Relaxed structures: Hf5Si3

The amount of Zr in Hf5Si3 was varied, by putting it in place of one Hf atom (15-fold site) in cells of 32 and 16 atoms. In each cell the atoms and the lattice relaxed.

Hf5Si3 (P63/mcm), relaxed in BEEF-vdW (VASP):
{"group": "P6_3/mcm", "cell": {"a": 7.877, "c": 5.498}, "sites": [["Hf", "4d", "1/3", "2/3", 0], ["Hf", "6g", 0, 0.2521, 0.25], ["Si", "6g", 0, 0.3914, 0.75]]}

Zr substituting for Hf (15-fold site) in Hf5Si3 (P63/mcm), 5% Zr, relaxed in r2SCAN (our DFT code):
{"group": "Amm2", "cell": {"a": 10.972, "b": 13.639, "c": 7.861}, "sites": [["Hf", "2a", 0, 0, 0.2527], ["Hf", "4c", 0.2501, 0, 0.7478], ["Hf", "4d", 0, 0.1266, 0.8734], ["Hf", "4e", 0.5, 0.127, 0.8732], ["Hf", "8f", 0.1249, 0.1667, 0.5002], ["Hf", "8f", 0.2493, 0.1269, 0.1265], ["Hf", "8f", 0.3749, 0.1664, 0.4998], ["Si", "2a", 0, 0, 0.6095], ["Si", "2b", 0.5, 0, 0.6106], ["Si", "4c", 0.2489, 0, 0.3906], ["Si", "4d", 0, 0.1952, 0.1953], ["Si", "4e", 0.5, 0.1961, 0.195], ["Si", "8f", 0.2501, 0.1953, 0.8048], ["Zr", "2b", 0.5, 0, 0.2513]]}

Zr substituting for Hf (15-fold site) in Hf5Si3 (P63/mcm), 5% Zr, relaxed in PBEsol (our DFT code):
{"group": "Amm2", "cell": {"a": 10.889, "b": 13.561, "c": 7.818}, "sites": [["Hf", "2a", 0, 0, 0.2518], ["Hf", "4c", 0.2501, 0, 0.7488], ["Hf", "4d", 0, 0.1261, 0.8739], ["Hf", "4e", 0.5, 0.1264, 0.8737], ["Hf", "8f", 0.1249, 0.1667, 0.5001], ["Hf", "8f", 0.2494, 0.1263, 0.126], ["Hf", "8f", 0.3749, 0.1665, 0.4998], ["Si", "2a", 0, 0, 0.6087], ["Si", "2b", 0.5, 0, 0.6095], ["Si", "4c", 0.2492, 0, 0.3915], ["Si", "4d", 0, 0.1957, 0.1957], ["Si", "4e", 0.5, 0.1964, 0.1955], ["Si", "8f", 0.2501, 0.1957, 0.8044], ["Zr", "2b", 0.5, 0, 0.2506]]}

Zr substituting for Hf (15-fold site) in Hf5Si3 (P63/mcm), 5% Zr, relaxed in BEEF-vdW (VASP):
{"group": "Amm2", "cell": {"a": 11.005, "b": 13.663, "c": 7.877}, "sites": [["Hf", "2a", 0, 0, 0.2519], ["Hf", "4c", 0.2501, 0, 0.7487], ["Hf", "4d", 0, 0.1261, 0.8739], ["Hf", "4e", 0.5, 0.1264, 0.8736], ["Hf", "8f", 0.1249, 0.1667, 0.5001], ["Hf", "8f", 0.2493, 0.1264, 0.126], ["Hf", "8f", 0.3749, 0.1665, 0.4998], ["Si", "2a", 0, 0, 0.6088], ["Si", "2b", 0.5, 0, 0.6096], ["Si", "4c", 0.2491, 0, 0.3914], ["Si", "4d", 0, 0.1956, 0.1957], ["Si", "4e", 0.5, 0.1964, 0.1955], ["Si", "8f", 0.2501, 0.1957, 0.8044], ["Zr", "2b", 0.5, 0, 0.2506]]}

Zr substituting for Hf (15-fold site) in Hf5Si3 (P63/mcm), 5% Zr, relaxed in HSE06 (our DFT code):
{"group": "Amm2", "cell": {"a": 11.003, "b": 13.645, "c": 7.869}, "sites": [["Hf", "2a", 0, 0, 0.2533], ["Hf", "4c", 0.2501, 0, 0.7471], ["Hf", "4d", 0, 0.1267, 0.8732], ["Hf", "4e", 0.5, 0.1271, 0.8731], ["Hf", "8f", 0.1249, 0.1667, 0.5001], ["Hf", "8f", 0.2495, 0.127, 0.1267], ["Hf", "8f", 0.3749, 0.1665, 0.4998], ["Si", "2a", 0, 0, 0.6093], ["Si", "2b", 0.5, 0, 0.6101], ["Si", "4c", 0.2493, 0, 0.3908], ["Si", "4d", 0, 0.1953, 0.1954], ["Si", "4e", 0.5, 0.1959, 0.1952], ["Si", "8f", 0.2501, 0.1954, 0.8047], ["Zr", "2b", 0.5, 0, 0.2525]]}

Zr substituting for Hf (15-fold site) in Hf5Si3 (P63/mcm), 10% Zr, relaxed in r2SCAN (our DFT code):
16
Lattice="0 0 5.4909 7.8603 0 0 3.9302 6.8308 0" pbc="T T T"
Hf 3.93 2.275 0
Hf 7.86 4.556 0
Zr 1.973 0 1.373
Si 4.8 0 1.373
Hf 6.862 1.736 1.373
Si 9.393 2.678 1.373
Si 5.463 4.152 1.373
Hf 2.932 5.095 1.373
Hf 3.93 2.275 2.746
Hf 7.86 4.556 2.746
Si 3.071 0 4.118
Hf 5.885 0 4.118
Hf 8.855 1.739 4.118
Si 6.327 2.668 4.118
Si 2.396 4.163 4.118
Hf 4.925 5.092 4.118

Zr substituting for Hf (15-fold site) in Hf5Si3 (P63/mcm), 10% Zr, relaxed in PBEsol (our DFT code):
16
Lattice="0 0 5.4485 7.8169 0 0 3.9084 6.7903 0" pbc="T T T"
Hf 3.908 2.261 0
Hf 7.817 4.529 0
Zr 1.957 0 1.362
Si 4.765 0 1.362
Hf 6.828 1.717 1.362
Si 9.345 2.666 1.362
Si 5.437 4.124 1.362
Hf 2.92 5.073 1.362
Hf 3.908 2.261 2.724
Hf 7.817 4.529 2.724
Si 3.061 0 4.086
Hf 5.859 0 4.086
Hf 8.802 1.721 4.086
Si 6.288 2.658 4.086
Si 2.38 4.132 4.086
Hf 4.894 5.07 4.086

Zr substituting for Hf (15-fold site) in Hf5Si3 (P63/mcm), 10% Zr, relaxed in BEEF-vdW (VASP):
16
Lattice="0 0 5.5069 7.8765 0 0 3.9383 6.8413 0" pbc="T T T"
Hf 3.938 2.278 0
Hf 7.876 4.563 0
Zr 1.972 0 1.377
Si 4.803 0 1.377
Hf 6.881 1.731 1.377
Si 9.416 2.686 1.377
Si 5.478 4.155 1.377
Hf 2.942 5.111 1.377
Hf 3.938 2.278 2.754
Hf 7.876 4.563 2.754
Si 3.084 0 4.13
Hf 5.904 0 4.13
Hf 8.869 1.734 4.13
Si 6.336 2.678 4.13
Si 2.398 4.164 4.13
Hf 4.931 5.108 4.13

Zr substituting for Hf (15-fold site) in Hf5Si3 (P63/mcm), 10% Zr, relaxed in HSE06 (our DFT code):
16
Lattice="0 0 5.5049 7.8697 0 0 3.9349 6.8301 0" pbc="T T T"
Hf 3.935 2.275 0
Hf 7.869 4.555 0
Zr 1.986 0 1.376
Si 4.802 0 1.376
Hf 6.87 1.736 1.376
Si 9.406 2.675 1.376
Si 5.471 4.155 1.376
Hf 2.935 5.094 1.376
Hf 3.935 2.275 2.752
Hf 7.869 4.555 2.752
Si 3.076 0 4.129
Hf 5.884 0 4.129
Hf 8.866 1.738 4.129
Si 6.333 2.669 4.129
Si 2.398 4.161 4.129
Hf 4.931 5.092 4.129
